Pd2AlSi2 (P-3m1)

This crystal was built from Co2AlSi2 (P-3m1) by replacing Co by Pd.

Structure relaxed by PBEsol in the program Quantum ESPRESSO. Relaxed separately: the machine-learned potential MACE-MPA-0 and PW91 (VASP).

Computing times, on virtual CPUs of a shared server
Method | k-points | One run
PBEsol (Quantum ESPRESSO) | 12×12×9 | 2.2 min on 2 CPUs
PW91 (VASP) | 12×12×9 | not given
MACE-MPA-0 | n/a | under 1 s on 1 CPU
One run is the wall time to compute the 5-atom cell from scratch, at fixed geometry with those k-points, plus any analysis of its bands, orbitals and charges, which differs between methods.

A machine-learned potential finds that this structure, once disturbed, distorts and gains at least 60 meV per atom. The density of states is a broadened average over interpolated bands, and can be 20% or more from the value at the Fermi level itself.

The crystal is trigonal (P-3m1). Its primitive cell in JSON:
{"lattice_angstrom": [[4.1667, 0.0, 0.0], [-2.0833, 3.6085, 0.0], [0.0, 0.0, 5.101]], "species": ["Al", "Si", "Si", "Pd", "Pd"], "fractional": [[0.0, 0.0, 0.0], [0.3333, 0.6667, 0.3365], [0.6667, 0.3333, 0.6635], [0.6667, 0.3333, 0.1925], [0.3333, 0.6667, 0.8075]]}

Property | Method and value
Formation energy (eV/atom) | PBEsol gives −0.410, MACE-MPA-0 gives −0.424, PW91 gives −0.340
Volume per atom (Å³) | PBEsol gives 15.34, MACE-MPA-0 gives 15.64, PW91 gives 16.03
Bulk modulus (GPa) | MACE-MPA-0 gives 124
Density of states at E_F (states/eV per atom) | PBEsol gives 0.39, PW91 gives 0.42

It has no band gap in PBEsol.

At 0 K, MACE-MPA-0 finds no imaginary vibration in a supercell of 40 atoms.